Relaxed structures: HgBa2Ca2Cu3O8

One point defect at a time was put into HgBa2Ca2Cu3O8: Ca vacancy; Cu-on-Ca antisite; Cu vacancy (site 2 of 2). The perfect cell has 32 atoms. Its lattice was held, and the atoms relaxed.

HgBa2Ca2Cu3O8 (P4/mmm), relaxed in PBE (VASP):
{"group": "P4/mmm", "cell": {"a": 3.902, "c": 16.281}, "sites": [["Ba", "2h", 0.5, 0.5, 0.1847], ["Ca", "2h", 0.5, 0.5, 0.4011], ["Cu", "1b", 0, 0, 0.5], ["Cu", "2g", 0, 0, 0.3091], ["Hg", "1a", 0, 0, 0], ["O", "2e", 0, 0.5, 0.5], ["O", "2g", 0, 0, 0.1235], ["O", "4i", 0, 0.5, 0.3045]]}

A neutral Ca vacancy in HgBa2Ca2Cu3O8 (P4/mmm), 32-atom cell, relaxed in PBE (VASP):
{"group": "I4mm", "cell": {"a": 5.518, "c": 32.563}, "sites": [["Ba", "2a", 0, 0, 0.0926], ["Ba", "2a", 0, 0, 0.4032], ["Ba", "2a", 0, 0, 0.5906], ["Ba", "2a", 0, 0, 0.9114], ["Ca", "2a", 0, 0, 0.2077], ["Ca", "2a", 0, 0, 0.6995], ["Ca", "2a", 0, 0, 0.7997], ["Cu", "4b", 0, 0.5, 0.154], ["Cu", "4b", 0, 0.5, 0.2537], ["Cu", "4b", 0, 0.5, 0.3428], ["Hg", "4b", 0, 0.5, 0.0002], ["O", "4b", 0, 0.5, 0.062], ["O", "4b", 0, 0.5, 0.4387], ["O", "8c", 0.2367, 0.2367, 0.8498], ["O", "8c", 0.2399, 0.2399, 0.7471], ["O", "8c", 0.2495, 0.2495, 0.6513]]}

A neutral Cu-on-Ca antisite in HgBa2Ca2Cu3O8 (P4/mmm), 32-atom cell, relaxed in PBE (VASP):
{"group": "I4mm", "cell": {"a": 5.518, "c": 32.563}, "sites": [["Ba", "2a", 0, 0, 0.0937], ["Ba", "2a", 0, 0, 0.4118], ["Ba", "2a", 0, 0, 0.5917], ["Ba", "2a", 0, 0, 0.9062], ["Ca", "2a", 0, 0, 0.2068], ["Ca", "2a", 0, 0, 0.6987], ["Ca", "2a", 0, 0, 0.7947], ["Cu", "2a", 0, 0, 0.3228], ["Cu", "4b", 0, 0.5, 0.1541], ["Cu", "4b", 0, 0.5, 0.2517], ["Cu", "4b", 0, 0.5, 0.3428], ["Hg", "4b", 0, 0.5, 0.4997], ["O", "4b", 0, 0.5, 0.0611], ["O", "4b", 0, 0.5, 0.4377], ["O", "8c", 0.2418, 0.2418, 0.7474], ["O", "8c", 0.2473, 0.2473, 0.3464], ["O", "8c", 0.2493, 0.2493, 0.6511]]}

A neutral Cu vacancy (site 2 of 2) in HgBa2Ca2Cu3O8 (P4/mmm), 32-atom cell, relaxed in PBE (VASP):
{"group": "I4/mmm", "cell": {"a": 5.518, "c": 32.563}, "sites": [["Ba", "8g", 0, 0.5, 0.1577], ["Ca", "8g", 0, 0.5, 0.0468], ["Cu", "2b", 0, 0, 0.5], ["Cu", "4e", 0, 0, 0.0957], ["Cu", "4e", 0, 0, 0.4049], ["Hg", "4e", 0, 0, 0.2501], ["O", "4e", 0, 0, 0.1884], ["O", "4e", 0, 0, 0.3118], ["O", "8h", 0.2351, 0.2351, 0.5], ["O", "16m", 0.2494, 0.2494, 0.0982]]}
